Relaxed structures: WMo

In WMo, a fraction x of the Mo atoms was replaced by Ru. Every composition used one cell of 6 atoms with 3 of these sites, and the atoms and the lattice relaxed.

WMo (Amm2), relaxed in r2SCAN (VASP):
{"group": "Amm2", "cell": {"a": 4.472, "b": 3.165, "c": 13.429}, "sites": [["Mo", "2a", 0, 0, 0.0002], ["Mo", "2a", 0, 0, 0.6666], ["Mo", "2b", 0.5, 0, 0.1665], ["W", "2a", 0, 0, 0.3332], ["W", "2b", 0.5, 0, 0.5002], ["W", "2b", 0.5, 0, 0.8332]]}

WMo (Amm2), relaxed in PBE (SIESTA):
{"group": "Amm2", "cell": {"a": 4.494, "b": 3.178, "c": 13.48}, "sites": [["Mo", "2a", 0, 0, 0.0003], ["Mo", "2a", 0, 0, 0.6666], ["Mo", "2b", 0.5, 0, 0.1664], ["W", "2a", 0, 0, 0.3332], ["W", "2b", 0.5, 0, 0.5003], ["W", "2b", 0.5, 0, 0.8331]]}

W3Mo2Ru (Amm2), unstable to distortion according to a learned potential, relaxed in PBEsol (GPAW):
{"group": "Amm2", "cell": {"a": 4.425, "b": 3.136, "c": 13.198}, "sites": [["Mo", "2a", 0, 0, 0.6701], ["Mo", "2b", 0.5, 0, 0.1629], ["Ru", "2a", 0, 0, 0.9995], ["W", "2a", 0, 0, 0.331], ["W", "2b", 0.5, 0, 0.5004], ["W", "2b", 0.5, 0, 0.8362]]}

W3Mo2Ru (Amm2), unstable to distortion according to a learned potential, relaxed in PBE (SIESTA):
{"group": "Amm2", "cell": {"a": 4.48, "b": 3.172, "c": 13.347}, "sites": [["Mo", "2a", 0, 0, 0.6705], ["Mo", "2b", 0.5, 0, 0.1629], ["Ru", "2a", 0, 0, 0.9995], ["W", "2a", 0, 0, 0.3307], ["W", "2b", 0.5, 0, 0.5003], ["W", "2b", 0.5, 0, 0.8362]]}

W3MoRu2 (Amm2), unstable to distortion according to a learned potential, relaxed in PBE (SIESTA):
{"group": "Amm2", "cell": {"a": 3.917, "b": 3.899, "c": 12.162}, "sites": [["Mo", "2a", 0, 0, 0.3413], ["Ru", "2a", 0, 0, 0.9974], ["Ru", "2b", 0.5, 0, 0.8359], ["W", "2a", 0, 0, 0.6635], ["W", "2b", 0.5, 0, 0.1704], ["W", "2b", 0.5, 0, 0.4915]]}

WRu (Amm2), relaxed in r2SCAN (VASP):
{"group": "Amm2", "cell": {"a": 3.86, "b": 3.862, "c": 11.968}, "sites": [["Ru", "2a", 0, 0, 0.3382], ["Ru", "2a", 0, 0, 0.9942], ["Ru", "2b", 0.5, 0, 0.8381], ["W", "2a", 0, 0, 0.671], ["W", "2b", 0.5, 0, 0.1723], ["W", "2b", 0.5, 0, 0.4863]]}

WRu (Amm2), relaxed in PBEsol (GPAW):
{"group": "Amm2", "cell": {"a": 3.84, "b": 3.843, "c": 11.871}, "sites": [["Ru", "2a", 0, 0, 0.3378], ["Ru", "2a", 0, 0, 0.9945], ["Ru", "2b", 0.5, 0, 0.8376], ["W", "2a", 0, 0, 0.671], ["W", "2b", 0.5, 0, 0.1721], ["W", "2b", 0.5, 0, 0.4871]]}

WRu (Amm2), relaxed in PBE (SIESTA):
{"group": "Amm2", "cell": {"a": 3.883, "b": 3.887, "c": 12.014}, "sites": [["Ru", "2a", 0, 0, 0.3378], ["Ru", "2a", 0, 0, 0.9946], ["Ru", "2b", 0.5, 0, 0.8378], ["W", "2a", 0, 0, 0.6709], ["W", "2b", 0.5, 0, 0.1718], ["W", "2b", 0.5, 0, 0.487]]}
